Relaxed structures: Nb3Co2Rh

Hydrostatic pressure was applied to Nb3Co2Rh. The atoms and the lattice relaxed at each pressure.

Nb3Co2Rh (Cm), relaxed in optPBE-vdW (VASP):
{"group": "Cm", "cell": {"a": 9.518, "b": 5.606, "c": 7.309, "beta": 113.98}, "sites": [["Co", "2a", 0.2117, 0.5, 0.672], ["Co", "2a", 0.2127, 0, 0.6702], ["Co", "2a", 0.2877, 0, 0.3283], ["Co", "2a", 0.4974, 0, 0.0015], ["Nb", "4b", 0.0552, 0.2514, 0.3488], ["Nb", "4b", 0.2505, 0.2471, 0.99], ["Nb", "4b", 0.4444, 0.2445, 0.6618], ["Rh", "2a", 0.0035, 0, 0.006], ["Rh", "2a", 0.2869, 0.5, 0.3209]]}

Nb3Co2Rh (Cm), at 3 GPa, relaxed in r2SCAN (VASP):
{"group": "Cm", "cell": {"a": 9.418, "b": 5.523, "c": 7.221, "beta": 113.6}, "sites": [["Co", "2a", 0.2121, 0.5, 0.6715], ["Co", "2a", 0.2131, 0, 0.6705], ["Co", "2a", 0.2872, 0, 0.3286], ["Co", "2a", 0.4972, 0, 0.0019], ["Nb", "4b", 0.0566, 0.2516, 0.3493], ["Nb", "4b", 0.2496, 0.2467, 0.9896], ["Nb", "4b", 0.4438, 0.2443, 0.6614], ["Rh", "2a", 0.0025, 0, 0.0065], ["Rh", "2a", 0.2879, 0.5, 0.3204]]}

Nb3Co2Rh (Cm), at 3 GPa, relaxed in PBEsol (VASP):
{"group": "Cm", "cell": {"a": 9.342, "b": 5.498, "c": 7.189, "beta": 114.12}, "sites": [["Co", "2a", 0.212, 0.5, 0.6713], ["Co", "2a", 0.2129, 0, 0.6699], ["Co", "2a", 0.2871, 0, 0.3286], ["Co", "2a", 0.4983, 0, 0.0017], ["Nb", "4b", 0.0539, 0.2515, 0.3482], ["Nb", "4b", 0.2506, 0.2472, 0.9899], ["Nb", "4b", 0.4453, 0.2446, 0.6623], ["Rh", "2a", 0.0037, 0, 0.0061], ["Rh", "2a", 0.2864, 0.5, 0.3217]]}

Nb3Co2Rh (Cm), at 3 GPa, relaxed in optPBE-vdW (VASP):
{"group": "Cm", "cell": {"a": 9.471, "b": 5.578, "c": 7.281, "beta": 114.05}, "sites": [["Co", "2a", 0.2117, 0.5, 0.6718], ["Co", "2a", 0.2127, 0, 0.6701], ["Co", "2a", 0.2877, 0, 0.3283], ["Co", "2a", 0.4977, 0, 0.0016], ["Nb", "4b", 0.0545, 0.2515, 0.3486], ["Nb", "4b", 0.2505, 0.2471, 0.9899], ["Nb", "4b", 0.445, 0.2445, 0.662], ["Rh", "2a", 0.0036, 0, 0.0061], ["Rh", "2a", 0.2867, 0.5, 0.3211]]}

Nb3Co2Rh (Cm), at 6 GPa, relaxed in r2SCAN (VASP):
{"group": "Cm", "cell": {"a": 9.377, "b": 5.498, "c": 7.198, "beta": 113.69}, "sites": [["Co", "2a", 0.2122, 0.5, 0.6714], ["Co", "2a", 0.213, 0, 0.6703], ["Co", "2a", 0.2872, 0, 0.3287], ["Co", "2a", 0.4974, 0, 0.0019], ["Nb", "4b", 0.056, 0.2517, 0.3491], ["Nb", "4b", 0.2496, 0.2467, 0.9895], ["Nb", "4b", 0.4444, 0.2443, 0.6616], ["Rh", "2a", 0.0026, 0, 0.0066], ["Rh", "2a", 0.2876, 0.5, 0.3206]]}

Nb3Co2Rh (Cm), at 6 GPa, relaxed in PBEsol (VASP):
{"group": "Cm", "cell": {"a": 9.304, "b": 5.475, "c": 7.167, "beta": 114.2}, "sites": [["Co", "2a", 0.2121, 0.5, 0.671], ["Co", "2a", 0.2128, 0, 0.6697], ["Co", "2a", 0.2871, 0, 0.3288], ["Co", "2a", 0.4985, 0, 0.0017], ["Nb", "4b", 0.0533, 0.2515, 0.348], ["Nb", "4b", 0.2506, 0.2472, 0.9898], ["Nb", "4b", 0.4458, 0.2446, 0.6625], ["Rh", "2a", 0.0038, 0, 0.0062], ["Rh", "2a", 0.2862, 0.5, 0.3219]]}

Nb3Co2Rh (Cm), at 6 GPa, relaxed in optPBE-vdW (VASP):
{"group": "Cm", "cell": {"a": 9.428, "b": 5.552, "c": 7.256, "beta": 114.14}, "sites": [["Co", "2a", 0.2119, 0.5, 0.6716], ["Co", "2a", 0.2126, 0, 0.6699], ["Co", "2a", 0.2877, 0, 0.3285], ["Co", "2a", 0.498, 0, 0.0016], ["Nb", "4b", 0.0539, 0.2516, 0.3484], ["Nb", "4b", 0.2504, 0.2471, 0.9898], ["Nb", "4b", 0.4455, 0.2445, 0.6623], ["Rh", "2a", 0.0036, 0, 0.0063], ["Rh", "2a", 0.2865, 0.5, 0.3213]]}

Nb3Co2Rh (Cm), at 12 GPa, relaxed in r2SCAN (VASP):
{"group": "Cm", "cell": {"a": 9.303, "b": 5.454, "c": 7.154, "beta": 113.84}, "sites": [["Co", "2a", 0.2125, 0.5, 0.6711], ["Co", "2a", 0.213, 0, 0.67], ["Co", "2a", 0.2872, 0, 0.329], ["Co", "2a", 0.4977, 0, 0.0019], ["Nb", "4b", 0.0548, 0.2519, 0.3489], ["Nb", "4b", 0.2496, 0.2467, 0.9893], ["Nb", "4b", 0.4454, 0.2444, 0.662], ["Rh", "2a", 0.0028, 0, 0.0068], ["Rh", "2a", 0.2871, 0.5, 0.3209]]}

Nb3Co2Rh (Cm), at 12 GPa, relaxed in PBEsol (VASP):
{"group": "Cm", "cell": {"a": 9.234, "b": 5.431, "c": 7.124, "beta": 114.35}, "sites": [["Co", "2a", 0.2123, 0.5, 0.6706], ["Co", "2a", 0.2128, 0, 0.6693], ["Co", "2a", 0.287, 0, 0.3292], ["Co", "2a", 0.4988, 0, 0.0017], ["Nb", "4b", 0.0522, 0.2517, 0.3476], ["Nb", "4b", 0.2507, 0.2472, 0.9897], ["Nb", "4b", 0.4469, 0.2446, 0.663], ["Rh", "2a", 0.0039, 0, 0.0064], ["Rh", "2a", 0.2858, 0.5, 0.3222]]}

Nb3Co2Rh (Cm), at 12 GPa, relaxed in optPBE-vdW (VASP):
{"group": "Cm", "cell": {"a": 9.35, "b": 5.504, "c": 7.208, "beta": 114.28}, "sites": [["Co", "2a", 0.2121, 0.5, 0.6711], ["Co", "2a", 0.2126, 0, 0.6695], ["Co", "2a", 0.2876, 0, 0.3288], ["Co", "2a", 0.4983, 0, 0.0016], ["Nb", "4b", 0.0528, 0.2517, 0.348], ["Nb", "4b", 0.2504, 0.2471, 0.9896], ["Nb", "4b", 0.4465, 0.2446, 0.6627], ["Rh", "2a", 0.0038, 0, 0.0064], ["Rh", "2a", 0.2861, 0.5, 0.3217]]}
